Relaxed structures: LiNbO3

In LiNbO3, every Nb atom was replaced by Ta or Bi. Each began in the structure of LiNbO3, and the atoms and the lattice relaxed within its symmetry.

LiNbO3 (R-3), relaxed in revTPSS (VASP):
{"group": "R-3", "cell": {"a": 5.245, "c": 14.323}, "sites": [["Li", "6c", 0, 0, 0.3556], ["Nb", "6c", 0, 0, 0.1422], ["O", "18f", 0.0175, 0.6412, 0.421]]}

LiTaO3 (R-3), relaxed in revTPSS (VASP):
{"group": "R-3", "cell": {"a": 5.225, "c": 14.296}, "sites": [["Li", "6c", 0, 0, 0.358], ["O", "18f", 0.0169, 0.3783, 0.4221], ["Ta", "6c", 0, 0, 0.1473]]}

LiBiO3 (R-3), unstable to distortion according to a learned potential, relaxed in r2SCAN (our DFT code):
{"group": "R-3", "cell": {"a": 5.457, "c": 14.46}, "sites": [["Bi", "6c", 0, 0, 0.1522], ["Li", "6c", 0, 0, 0.367], ["O", "18f", 0.0135, 0.7035, 0.7528]]}

LiBiO3 (R-3), unstable to distortion according to a learned potential, relaxed in revTPSS (VASP):
{"group": "R-3", "cell": {"a": 5.488, "c": 14.53}, "sites": [["Bi", "6c", 0, 0, 0.1515], ["Li", "6c", 0, 0, 0.3661], ["O", "18f", 0.0109, 0.7036, 0.7517]]}

LiBiO3 (R-3), unstable to distortion according to a learned potential, relaxed in LDA (SIESTA):
{"group": "R-3", "cell": {"a": 5.478, "c": 13.92}, "sites": [["Bi", "6c", 0, 0, 0.1468], ["Li", "6c", 0, 0, 0.3646], ["O", "18f", 0.007, 0.3012, 0.7477]]}

LiBiO3 (R-3), held on the lattice of LiNbO3, relaxed in r2SCAN (our DFT code):
{"group": "R-3", "cell": {"a": 5.209, "c": 14.219}, "sites": [["Bi", "6c", 0, 0, 0.1475], ["Li", "6c", 0, 0, 0.3582], ["O", "18f", 0.0007, 0.3023, 0.2497]]}

LiBiO3 (R-3), held on the lattice of LiNbO3, relaxed in revTPSS (VASP):
{"group": "R-3", "cell": {"a": 5.245, "c": 14.322}, "sites": [["Bi", "6c", 0, 0, 0.1468], ["Li", "6c", 0, 0, 0.3577], ["O", "18f", 0.0039, 0.7016, 0.2506]]}

LiBiO3 (R-3), held on the lattice of LiNbO3, relaxed in LDA (SIESTA):
{"group": "R-3", "cell": {"a": 5.16, "c": 13.856}, "sites": [["Bi", "6c", 0, 0, 0.1404], ["Li", "6c", 0, 0, 0.3561], ["O", "18f", 0.0131, 0.3023, 0.2537]]}
